Relaxed structures: LaCrO3

In LaCrO3, one Cr atom in 6 was replaced by Fe, Co or Ni. All runs used one cell of 30 atoms, in which the atoms and the lattice relaxed.

Fe substituting for Cr in LaCrO3 (R-3c), 1 in 6, spin-polarized, relaxed in PBE (Quantum ESPRESSO):
{"group": "P-3", "cell": {"a": 5.57, "c": 13.342}, "sites": [["Cr", "1a", 0, 0, 0], ["Cr", "2d", "1/3", "2/3", 0.3329], ["Cr", "2d", "1/3", "2/3", 0.8339], ["Fe", "1b", 0, 0, 0.5], ["La", "2c", 0, 0, 0.2486], ["La", "2d", "1/3", "2/3", 0.0831], ["La", "2d", "1/3", "2/3", 0.584], ["O", "6g", 0.0004, 0.4353, 0.2488], ["O", "6g", 0.1026, 0.3331, 0.9169], ["O", "6g", 0.1035, 0.7636, 0.4148]]}

Co substituting for Cr in LaCrO3 (R-3c), 1 in 6, spin-polarized, relaxed in PBE (Quantum ESPRESSO):
{"group": "P-3", "cell": {"a": 5.546, "c": 13.258}, "sites": [["Co", "1b", 0, 0, 0.5], ["Cr", "1a", 0, 0, 0], ["Cr", "2d", "1/3", "2/3", 0.3345], ["Cr", "2d", "1/3", "2/3", 0.8327], ["La", "2c", 0, 0, 0.2536], ["La", "2d", "1/3", "2/3", 0.0836], ["La", "2d", "1/3", "2/3", 0.5815], ["O", "6g", 0.0013, 0.4405, 0.2511], ["O", "6g", 0.0972, 0.7685, 0.4175], ["O", "6g", 0.1053, 0.3337, 0.9163]]}

Ni substituting for Cr in LaCrO3 (R-3c), 1 in 6, spin-polarized, relaxed in PBE (Quantum ESPRESSO):
{"group": "P-3", "cell": {"a": 5.561, "c": 13.316}, "sites": [["Cr", "1a", 0, 0, 0], ["Cr", "2d", "1/3", "2/3", 0.3322], ["Cr", "2d", "1/3", "2/3", 0.8342], ["La", "2c", 0, 0, 0.255], ["La", "2d", "1/3", "2/3", 0.0838], ["La", "2d", "1/3", "2/3", 0.5796], ["Ni", "1b", 0, 0, 0.5], ["O", "6g", 0.0017, 0.4379, 0.2474], ["O", "6g", 0.1005, 0.7577, 0.413], ["O", "6g", 0.1054, 0.3336, 0.9176]]}
